Monoclinic YSc2Hf3C6 from first principles

YSc2Hf3C6 was built from YSc2Hf3N6 (C2/m) by replacing N by C.

How was it computed?
The geometry is from r2SCAN (VASP, 520 eV cutoff) under symmetry constraints. Single-point runs followed with the hybrid HSE06 (VASP). Values from PBEsol (VASP) and the machine-learned potential PET-OMAD-S follow a separate relaxation.

Computing times, on virtual CPUs of a shared Intel Xeon server
Method | k-points | One run
r2SCAN (VASP) | 7×7×6 | 3.2 min on 12 CPUs
PBEsol (VASP) | 7×7×6 | 2.5 min on 6 CPUs
TM (VASP) | 7×7×6 | 14 min on 6 CPUs
HSE06 (VASP) | 6×6×6 | 90 min on 16 CPUs
PET-OMAD-S | n/a | under 1 s on 1 CPU
One run is the wall time to compute the 12-atom cell from scratch, at fixed geometry with those k-points, plus any analysis of its bands, orbitals and charges, which differs between methods. HSE06 (VASP) takes its exact exchange from every second k-point along each axis.

The formation energy's elemental references include diamond-cubic C. HSE06 tends to make a metal's bands too wide and its moments too large, so a GGA is often nearer to measurement. The density of states is a broadened average over interpolated bands, and can be 20% or more from the value at the Fermi level itself.

Where are the atoms?
data_YSc2Hf3C6
_symmetry_space_group_name_H-M 'C2/m'
_symmetry_Int_Tables_number 12
_cell_length_a 5.771
_cell_length_b 9.997
_cell_length_c 5.814
_cell_angle_alpha 90
_cell_angle_beta 109.3
_cell_angle_gamma 90
loop_
_atom_site_label
_atom_site_fract_x
_atom_site_fract_y
_atom_site_fract_z
C1 0.2518 0 0.7341
C2 0.2588 0.1702 0.2652
Sc1 0 0.3329 0
Y1 0 0 0
Hf1 0 0.5 0.5
Hf2 0 0.1672 0.5

What does the calculation predict?
Formation energy (eV/atom): r2SCAN gives −0.735, PBEsol gives −0.594, PET-OMAD-S gives −0.586
Volume per atom (Å³): r2SCAN gives 13.19, PBEsol gives 12.85, PET-OMAD-S gives 12.86
Bulk modulus (GPa): PET-OMAD-S gives 187
Density of states within 0.4 eV of E_F (states/eV per atom): r2SCAN gives 0.47, HSE06 gives 0.40, PBEsol gives 0.47

It has no band gap in r2SCAN. It has none in HSE06 either.

What is known of its stability?
At 0 K, PET-OMAD-S finds no imaginary vibration at the zone centre.